Computed properties of Hf2MnAs2 (Cm)

This crystal was built from Mn3As2 (C2/m) by replacing 66.7% of the Mn by Hf in an ordered pattern.

Structure relaxed by PBEsol in our DFT code. Relaxed separately: the machine-learned potential SevenNet-l3i5 and r2SCAN (VASP).

Computing times, on virtual CPUs of a shared Intel Xeon (Granite Rapids) server
Method | k-points | One run
PBEsol (our DFT code) | 10×10×10 | 5 min on 16 CPUs
r2SCAN (VASP) | 10×10×10 | not given
SevenNet-l3i5 | n/a | under 1 s on 1 CPU
One run is the wall time to compute the 10-atom cell from scratch, at fixed geometry with those k-points, plus any analysis of its bands, orbitals and charges, which differs between methods.

The density of states is a broadened average over interpolated bands, and can be 20% or more from the value at the Fermi level itself. The formation energy's elemental references include antiferromagnetic fcc Mn. Bulk Hf2MnAs2 was computed with parallel spins. At its relaxed geometry under PBEsol, one antiparallel start ends about 75 meV per magnetic atom higher, and no other order was tried.

The crystal is monoclinic (Cm). Its primitive cell in POSCAR format:
Hf2MnAs2
1.0
0 -3.6401 0
-6.5074 1.82 0.1758
-0.4679 1.82 -7.2095
Hf Mn As
4 2 4
Direct
0.692 0.0644 0.3196
0.2932 0.9182 0.6683
0.6105 0.2966 0.9243
0.512 0.5215 0.5026
0.3881 0.697 0.0793
0.0018 0.9927 0.0108
0.945 0.2322 0.6579
0.0384 0.7621 0.3147
0.7618 0.6841 0.8395
0.2572 0.3312 0.1831

At 0 K, SevenNet-l3i5 finds a vibration that is very soft or unstable. Its PBEsol energy of mixing from Mn3As2 and Hf3As2 in the C2/m structure is −74 meV/atom.

Property | Method and value
Formation energy (eV/atom) | PBEsol gives −0.724, SevenNet-l3i5 gives −0.732
Spin moment per atom (μB) | PBEsol gives 0.43, r2SCAN gives 0.67
Volume per atom (Å³) | PBEsol gives 17.11, SevenNet-l3i5 gives 17.59
Bulk modulus (GPa) | SevenNet-l3i5 gives 86
Density of states within 0.4 eV of E_F (states/eV per atom) | PBEsol gives 0.61, r2SCAN gives 0.51

It has no band gap in PBEsol, and the states at the Fermi level are mainly Hf d and Mn d.